Relaxed structures: PtNiAl3

In PtNiAl3, every Al atom was replaced by Co or Ge. Each began in the structure of PtNiAl3, and the atoms and the lattice relaxed within its symmetry.

PtNiCo3 (P3m1), held on the lattice of PtNiAl3, spin-polarized, relaxed in PBEsol (VASP):
{"group": "P3m1", "cell": {"a": 4.109, "c": 5.04}, "sites": [["Co", "1a", 0, 0, 0.4351], ["Co", "1b", "1/3", "2/3", 0.827], ["Co", "1c", "2/3", "1/3", 0.6548], ["Ni", "1a", 0, 0, 0.9248], ["Pt", "1c", "2/3", "1/3", 0.1583]]}
